Relaxed structures: ScHfRuCo

In ScHfRuCo, one Co atom in 8 was replaced by Ni, Rh or Ir. All runs used one cell of 32 atoms, in which the atoms and the lattice relaxed.

Ni substituting for Co in ScHfRuCo (F-43m), 1 in 8, spin-polarized, relaxed in r2SCAN (doubtful: the cells may be in different spin or electronic states, so their differences needn't come from the stated change):
{"group": "F-43m", "cell": {"a": 12.733}, "sites": [["Co", "4c", 0.25, 0.25, 0.25], ["Co", "24f", 0, 0, 0.2499], ["Hf", "16e", 0.1242, 0.1242, 0.8758], ["Hf", "16e", 0.1248, 0.1248, 0.3752], ["Ni", "4d", 0.25, 0.25, 0.75], ["Ru", "4a", 0, 0, 0], ["Ru", "4b", 0, 0, 0.5], ["Ru", "24g", 0.0005, 0.25, 0.75], ["Sc", "16e", 0.1245, 0.1245, 0.6245], ["Sc", "16e", 0.1251, 0.1251, 0.1251]]}

Ni substituting for Co in ScHfRuCo (F-43m), 1 in 8, spin-polarized, relaxed in PBEsol:
{"group": "F-43m", "cell": {"a": 12.586}, "sites": [["Co", "4c", 0.25, 0.25, 0.25], ["Co", "24f", 0, 0, 0.2499], ["Hf", "16e", 0.1243, 0.1243, 0.8757], ["Hf", "16e", 0.1251, 0.1251, 0.3749], ["Ni", "4d", 0.25, 0.25, 0.75], ["Ru", "4a", 0, 0, 0], ["Ru", "4b", 0, 0, 0.5], ["Ru", "24g", 0.0002, 0.25, 0.75], ["Sc", "16e", 0.1247, 0.1247, 0.6247], ["Sc", "16e", 0.1253, 0.1253, 0.1253]]}

Ni substituting for Co in ScHfRuCo (F-43m), 1 in 8, spin-polarized, relaxed in r2SCAN+rVV10 (doubtful: the cells may be in different spin or electronic states, so their differences needn't come from the stated change):
{"group": "F-43m", "cell": {"a": 12.689}, "sites": [["Co", "4c", 0.25, 0.25, 0.25], ["Co", "24f", 0, 0, 0.2499], ["Hf", "16e", 0.1242, 0.1242, 0.8758], ["Hf", "16e", 0.1248, 0.1248, 0.3752], ["Ni", "4d", 0.25, 0.25, 0.75], ["Ru", "4a", 0, 0, 0], ["Ru", "4b", 0, 0, 0.5], ["Ru", "24g", 0.0005, 0.25, 0.75], ["Sc", "16e", 0.1245, 0.1245, 0.6245], ["Sc", "16e", 0.1251, 0.1251, 0.1251]]}

Ni substituting for Co in ScHfRuCo (F-43m), 1 in 8, spin-polarized, relaxed in HSE06 (doubtful: the cells may be in different spin or electronic states, so their differences needn't come from the stated change):
{"group": "F-43m", "cell": {"a": 12.804}, "sites": [["Co", "4c", 0.25, 0.25, 0.25], ["Co", "24f", 0, 0, 0.2499], ["Hf", "16e", 0.1242, 0.1242, 0.8758], ["Hf", "16e", 0.1247, 0.1247, 0.3753], ["Ni", "4d", 0.25, 0.25, 0.75], ["Ru", "4a", 0, 0, 0], ["Ru", "4b", 0, 0, 0.5], ["Ru", "24g", 0.0008, 0.25, 0.75], ["Sc", "16e", 0.1246, 0.1246, 0.6246], ["Sc", "16e", 0.1251, 0.1251, 0.1251]]}

Rh substituting for Co in ScHfRuCo (F-43m), 1 in 8, spin-polarized, relaxed in r2SCAN (doubtful: the cells may be in different spin or electronic states, so their differences needn't come from the stated change):
{"group": "F-43m", "cell": {"a": 12.745}, "sites": [["Co", "4c", 0.25, 0.25, 0.25], ["Co", "24f", 0, 0, 0.2499], ["Hf", "16e", 0.1239, 0.1239, 0.8761], ["Hf", "16e", 0.1251, 0.1251, 0.3749], ["Rh", "4d", 0.25, 0.25, 0.75], ["Ru", "4a", 0, 0, 0], ["Ru", "4b", 0, 0, 0.5], ["Ru", "24g", 0.0003, 0.25, 0.25], ["Sc", "16e", 0.1239, 0.1239, 0.6239], ["Sc", "16e", 0.1252, 0.1252, 0.1252]]}

Rh substituting for Co in ScHfRuCo (F-43m), 1 in 8, spin-polarized, relaxed in PBEsol:
{"group": "F-43m", "cell": {"a": 12.604}, "sites": [["Co", "4c", 0.25, 0.25, 0.25], ["Co", "24f", 0, 0, 0.2499], ["Hf", "16e", 0.1237, 0.1237, 0.8763], ["Hf", "16e", 0.1253, 0.1253, 0.3747], ["Rh", "4d", 0.25, 0.25, 0.75], ["Ru", "4a", 0, 0, 0], ["Ru", "4b", 0, 0, 0.5], ["Ru", "24g", 0.0003, 0.25, 0.25], ["Sc", "16e", 0.1238, 0.1238, 0.6238], ["Sc", "16e", 0.1254, 0.1254, 0.1254]]}

Rh substituting for Co in ScHfRuCo (F-43m), 1 in 8, spin-polarized, relaxed in r2SCAN+rVV10 (doubtful: the cells may be in different spin or electronic states, so their differences needn't come from the stated change):
{"group": "F-43m", "cell": {"a": 12.701}, "sites": [["Co", "4c", 0.25, 0.25, 0.25], ["Co", "24f", 0, 0, 0.2499], ["Hf", "16e", 0.1239, 0.1239, 0.8761], ["Hf", "16e", 0.1251, 0.1251, 0.3749], ["Rh", "4d", 0.25, 0.25, 0.75], ["Ru", "4a", 0, 0, 0], ["Ru", "4b", 0, 0, 0.5], ["Ru", "24g", 0.0003, 0.25, 0.25], ["Sc", "16e", 0.1239, 0.1239, 0.6239], ["Sc", "16e", 0.1253, 0.1253, 0.1253]]}

Rh substituting for Co in ScHfRuCo (F-43m), 1 in 8, spin-polarized, relaxed in HSE06 (doubtful: the cells may be in different spin or electronic states, so their differences needn't come from the stated change):
{"group": "F-43m", "cell": {"a": 12.815}, "sites": [["Co", "4c", 0.25, 0.25, 0.25], ["Co", "24f", 0, 0, 0.2499], ["Hf", "16e", 0.1243, 0.1243, 0.8757], ["Hf", "16e", 0.125, 0.125, 0.375], ["Rh", "4d", 0.25, 0.25, 0.75], ["Ru", "4a", 0, 0, 0], ["Ru", "4b", 0, 0, 0.5], ["Ru", "24g", 0.0002, 0.25, 0.75], ["Sc", "16e", 0.1242, 0.1242, 0.6242], ["Sc", "16e", 0.1251, 0.1251, 0.1251]]}

Ir substituting for Co in ScHfRuCo (F-43m), 1 in 8, spin-polarized, relaxed in r2SCAN (doubtful: the cells may be in different spin or electronic states, so their differences needn't come from the stated change):
{"group": "F-43m", "cell": {"a": 12.746}, "sites": [["Co", "4c", 0.25, 0.25, 0.25], ["Co", "24f", 0, 0, 0.2499], ["Hf", "16e", 0.124, 0.124, 0.876], ["Hf", "16e", 0.1252, 0.1252, 0.3748], ["Ir", "4d", 0.25, 0.25, 0.75], ["Ru", "4a", 0, 0, 0], ["Ru", "4b", 0, 0, 0.5], ["Ru", "24g", 0.0004, 0.25, 0.25], ["Sc", "16e", 0.1238, 0.1238, 0.6238], ["Sc", "16e", 0.1252, 0.1252, 0.1252]]}

Ir substituting for Co in ScHfRuCo (F-43m), 1 in 8, spin-polarized, relaxed in PBEsol:
{"group": "F-43m", "cell": {"a": 12.607}, "sites": [["Co", "4c", 0.25, 0.25, 0.25], ["Co", "24f", 0, 0, 0.2499], ["Hf", "16e", 0.1237, 0.1237, 0.8763], ["Hf", "16e", 0.1253, 0.1253, 0.3747], ["Ir", "4d", 0.25, 0.25, 0.75], ["Ru", "4a", 0, 0, 0], ["Ru", "4b", 0, 0, 0.5], ["Ru", "24g", 0.0004, 0.25, 0.25], ["Sc", "16e", 0.1236, 0.1236, 0.6236], ["Sc", "16e", 0.1253, 0.1253, 0.1253]]}

Ir substituting for Co in ScHfRuCo (F-43m), 1 in 8, spin-polarized, relaxed in r2SCAN+rVV10 (doubtful: the cells may be in different spin or electronic states, so their differences needn't come from the stated change):
{"group": "F-43m", "cell": {"a": 12.702}, "sites": [["Co", "4c", 0.25, 0.25, 0.25], ["Co", "24f", 0, 0, 0.2499], ["Hf", "16e", 0.124, 0.124, 0.876], ["Hf", "16e", 0.1252, 0.1252, 0.3748], ["Ir", "4d", 0.25, 0.25, 0.75], ["Ru", "4a", 0, 0, 0], ["Ru", "4b", 0, 0, 0.5], ["Ru", "24g", 0.0003, 0.25, 0.25], ["Sc", "16e", 0.1238, 0.1238, 0.6238], ["Sc", "16e", 0.1252, 0.1252, 0.1252]]}

Ir substituting for Co in ScHfRuCo (F-43m), 1 in 8, spin-polarized, relaxed in HSE06 (doubtful: the cells may be in different spin or electronic states, so their differences needn't come from the stated change):
{"group": "F-43m", "cell": {"a": 12.816}, "sites": [["Co", "4c", 0.25, 0.25, 0.25], ["Co", "24f", 0, 0, 0.2499], ["Hf", "16e", 0.1245, 0.1245, 0.8755], ["Hf", "16e", 0.1251, 0.1251, 0.3749], ["Ir", "4d", 0.25, 0.25, 0.75], ["Ru", "4a", 0, 0, 0], ["Ru", "4b", 0, 0, 0.5], ["Ru", "24g", 0.0002, 0.25, 0.75], ["Sc", "16e", 0.1241, 0.1241, 0.6241], ["Sc", "16e", 0.1251, 0.1251, 0.1251]]}
